Relaxed structures: TiVO4

In TiVO4, one V atom in 4 was replaced by Fe or Bi. All runs used one cell of 24 atoms, in which the atoms and the lattice relaxed.

TiVO4 (Pmc21), spin-polarized, relaxed in HSE06:
{"group": "Pmc2_1", "cell": {"a": 3.681, "b": 8.928, "c": 5.806}, "sites": [["O", "2a", 0, 0.0205, 0.7371], ["O", "2a", 0, 0.3342, 0.9469], ["O", "2b", 0.5, 0.1743, 0.0522], ["O", "2b", 0.5, 0.4778, 0.255], ["Ti", "2a", 0, 0.1177, 0.9991], ["V", "2b", 0.5, 0.3857, 0.0096]]}

Fe substituting for V in TiVO4 (Pmc21), 1 in 4, spin-polarized, relaxed in HSE06:
24
Lattice="3.7698 0.002 -5.9435 -3.7698 0.002 -5.9435 0 8.6743 -0.0031" pbc="T T T"
Ti 0.012 7.683 -11.865
O 0.082 8.658 -10.359
Ti 0.001 1.018 -8.89
O 0 2.949 -8.93
V 1.885 3.369 -8.885
O 1.885 1.486 -8.778
O 1.885 4.372 -7.577
O -0.077 0.049 -7.38
O -1.885 4.335 -7.366
V -1.885 5.252 -5.969
Fe 1.885 5.339 -5.97
O -3.715 5.729 -5.956
O -0.054 5.729 -5.956
O -1.885 7.158 -5.94
O 1.885 7.273 -5.932
Ti -0.012 7.681 -5.922
O -1.885 4.281 -4.607
O 1.885 4.285 -4.419
O -0.082 8.656 -4.416
O 1.885 1.474 -3.081
V 1.885 3.357 -3.056
O 0 2.947 -2.987
Ti -0.001 1.016 -2.946
O 0.077 0.047 -1.436

Fe substituting for V in TiVO4 (Pmc21), 1 in 4, spin-polarized, relaxed in PBEsol:
24
Lattice="3.7376 0.0063 -5.9014 -3.7376 0.0063 -5.9014 0 8.7728 -0.0093" pbc="T T T"
Ti -0.007 7.75 -11.795
O 0.053 8.693 -10.261
O 0 2.997 -8.861
Ti -0.001 1.025 -8.833
O 1.869 1.532 -8.813
O 1.869 4.418 -7.539
O -1.869 4.387 -7.364
O -0.056 0.089 -7.314
O -1.869 7.254 -5.967
O 1.869 7.338 -5.953
V -1.869 5.353 -5.926
Fe 1.869 5.372 -5.925
O -3.685 5.784 -5.902
O -0.053 5.784 -5.902
Ti 0.007 7.744 -5.893
O -1.869 4.362 -4.489
O -0.053 8.687 -4.36
O 1.869 4.384 -4.328
O 1.869 1.524 -3.067
O 0 2.99 -2.96
V -1.869 3.431 -2.973
V 1.869 3.427 -2.98
Ti 0.001 1.018 -2.932
O 0.056 0.082 -1.413

Fe substituting for V in TiVO4 (Pmc21), 1 in 4, spin-polarized, relaxed in r2SCAN:
24
Lattice="3.7755 0.0066 -5.939 -3.7755 0.0066 -5.939 0 8.6973 -0.0099" pbc="T T T"
Ti 0.004 7.695 -11.864
O 0.077 8.613 -10.318
Ti -0.001 1.024 -8.882
O 0.001 2.976 -8.916
O 1.888 1.503 -8.842
O 1.888 4.393 -7.583
O -1.888 4.345 -7.406
O -0.081 0.11 -7.344
V -1.888 5.279 -5.97
Fe 1.888 5.353 -5.973
O -1.888 7.171 -6.006
O 1.888 7.313 -5.991
O -3.757 5.734 -5.934
O -0.019 5.734 -5.934
Ti -0.004 7.689 -5.925
O -1.888 4.301 -4.544
O 1.888 4.327 -4.398
O -0.077 8.607 -4.379
O 1.888 1.492 -3.112
O -0.001 2.97 -2.977
V -1.888 3.392 -2.979
V 1.888 3.385 -3.032
Ti 0.001 1.017 -2.943
O 0.081 0.104 -1.405

Bi substituting for V in TiVO4 (Pmc21), 1 in 4, spin-polarized, relaxed in HSE06:
24
Lattice="3.7482 0.0199 -6.2632 -3.7482 0.0199 -6.2632 0 8.4644 -0.0315" pbc="T T T"
O 0.091 5.688 -12.139
O -0.047 0.065 -11.033
Ti 0.023 0.948 -9.397
O 0.079 2.879 -9.175
V -1.874 3.317 -9.227
O 1.874 4.738 -8.738
O 0.02 0.047 -7.868
O -1.874 4.291 -7.631
O 1.874 6.997 -6.5
O -1.874 7.106 -6.507
Bi 1.874 4.847 -6.34
V -1.874 5.208 -6.252
Ti 0.011 7.562 -6.297
Ti 3.737 7.562 -6.297
O -0.091 5.669 -5.876
O -1.874 3.809 -4.928
O 0.047 0.045 -4.769
O 1.874 4.388 -4.157
O -1.874 1.352 -3.29
V -1.874 3.344 -3.342
O 1.874 1.445 -3.221
Ti -0.023 0.928 -3.134
O -0.079 2.859 -2.912
O -0.02 0.027 -1.604

Bi substituting for V in TiVO4 (Pmc21), 1 in 4, spin-polarized, relaxed in PBEsol:
24
Lattice="3.8222 0.0056 -6.3442 -3.8222 0.0056 -6.3442 0 8.1572 -0.0142" pbc="T T T"
O -0.002 0.04 -11.124
Ti 0.002 0.901 -9.515
O 1.911 1.338 -9.489
O 0.005 2.819 -9.495
V -1.911 3.227 -9.36
O 1.911 4.519 -8.66
O -0.005 0.027 -7.923
O -1.911 3.931 -7.744
Bi 1.911 4.524 -6.374
O 1.911 6.743 -6.39
O -1.911 6.831 -6.383
Ti 0.024 7.267 -6.357
Ti 3.798 7.267 -6.357
V -1.911 4.934 -6.342
O -3.734 5.354 -6.284
O -0.088 5.354 -6.284
O -1.911 3.844 -4.98
O 0.002 0.034 -4.78
O 1.911 4.458 -4.101
V -1.911 3.224 -3.347
Ti -0.002 0.895 -3.17
O 1.911 1.34 -3.214
O -0.005 2.814 -3.151
O 0.005 0.022 -1.579

Bi substituting for V in TiVO4 (Pmc21), 1 in 4, spin-polarized, relaxed in r2SCAN:
24
Lattice="3.7934 0.0189 -6.3262 -3.7934 0.0189 -6.3262 0 8.2713 -0.0311" pbc="T T T"
O 0.084 5.49 -12.362
O -0.029 0.078 -11.137
Ti 0.014 0.929 -9.495
O 0.05 2.859 -9.332
V -1.897 3.282 -9.337
O 1.897 4.685 -8.763
O -0.002 0.027 -7.94
O -1.897 4.115 -7.711
O 1.897 6.827 -6.513
O -1.897 6.933 -6.494
Bi 1.897 4.643 -6.405
Ti 0.018 7.377 -6.364
Ti 3.775 7.377 -6.364
V -1.897 5.032 -6.304
O -0.084 5.471 -6.036
O -1.897 3.772 -4.977
O 0.029 0.059 -4.811
O 1.897 4.422 -4.167
O 1.897 1.401 -3.256
V -1.897 3.293 -3.349
Ti -0.014 0.91 -3.169
O -1.897 1.335 -3.233
O -0.05 2.841 -3.006
O 0.002 0.008 -1.614

Bi substituting for V in TiVO4 (Pmc21), 1 in 4, spin-polarized, relaxed in r2SCAN+rVV10:
24
Lattice="3.7989 0.0174 -6.3366 -3.7989 0.0174 -6.3366 0 8.1311 -0.0296" pbc="T T T"
O 0.08 5.356 -12.417
O -0.021 0.081 -11.147
Ti 0.011 0.913 -9.504
O 0.042 2.838 -9.366
V -1.899 3.252 -9.375
O 1.899 4.653 -8.777
O -0.018 8.149 -7.973
O -1.899 4.023 -7.735
O 1.899 6.703 -6.501
O -1.899 6.812 -6.463
Bi 1.899 4.513 -6.426
Ti 0.022 7.244 -6.366
Ti 3.777 7.244 -6.366
V -1.899 4.921 -6.316
O -0.08 5.338 -6.081
O -1.899 3.689 -4.992
O 0.021 0.064 -4.811
O 1.899 4.408 -4.185
O 1.899 1.373 -3.268
V -1.899 3.255 -3.346
Ti -0.011 0.896 -3.167
O -1.899 1.314 -3.187
O -0.042 2.82 -3.029
O 0.018 8.132 -1.636
